Relaxed structures: BaS2

Films of BaS2 with (010) faces were cut to different thicknesses. Each has the bulk's composition, and bare surfaces. The in-plane lattice was held at the bulk's, and all atoms relaxed.

The (010) surface of BaS2 (C2/c), 4.8 Å film, relaxed in PBE (GPAW):
12
Lattice="9.0989 -0.0002 0 -4.3524 8.2463 0 0 0 16.4712" pbc="T T F"
S 4.385 1.541 6.747
S 2.546 2.585 6.742
S -2.349 5.661 6.742
S 4.911 6.705 6.747
Ba 6.824 0 8.098
Ba 0.099 4.123 8.088
Ba 2.275 0 8.374
Ba 4.648 4.123 8.383
S -0.164 1.541 9.724
S 7.096 2.585 9.729
S 2.2 5.661 9.729
S 0.361 6.705 9.724

The (010) surface of BaS2 (C2/c), 7.2 Å film, relaxed in PBE (GPAW):
18
Lattice="9.0989 -0.0002 0 -4.3524 8.2463 0 0 0 18.8827" pbc="T T F"
Ba 6.824 0 6.686
S 2.804 2.864 6.831
S -2.607 5.382 6.831
S 4.245 1.477 7.509
S 5.051 6.769 7.509
Ba 0.099 4.123 7.738
S -0.595 1.306 8.845
S 0.792 6.94 8.845
Ba 4.648 4.123 9.196
Ba 2.275 0 9.686
S 7.518 2.816 10.038
S 1.778 5.43 10.038
Ba 6.824 0 11.145
S 2.677 2.646 11.374
S -2.48 5.601 11.374
S 4.119 1.259 12.052
S 5.177 6.987 12.052
Ba 0.099 4.123 12.197

The (010) surface of BaS2 (C2/c), 9.6 Å film, relaxed in PBE (GPAW):
24
Lattice="9.0989 -0.0002 0 -4.3524 8.2463 0 0 0 21.2941" pbc="T T F"
Ba 6.824 0 6.91
S 2.503 2.621 6.903
S -2.306 5.626 6.903
S 4.218 1.445 7.18
S 5.078 6.801 7.18
Ba 0.099 4.123 8.212
Ba 4.648 4.123 8.721
S 8.352 1.262 9.147
S 0.944 6.984 9.147
Ba 2.275 0 9.271
S 7.285 2.752 10.249
S 2.011 5.494 10.249
S 2.736 2.752 11.045
S -2.539 5.494 11.045
Ba 6.824 0 12.023
S 3.802 1.262 12.147
S -3.605 6.984 12.147
Ba 0.099 4.123 12.573
Ba 4.648 4.123 13.082
S -0.332 1.445 14.114
S 0.529 6.801 14.114
Ba 2.275 0 14.384
S 7.053 2.621 14.391
S 2.243 5.625 14.391
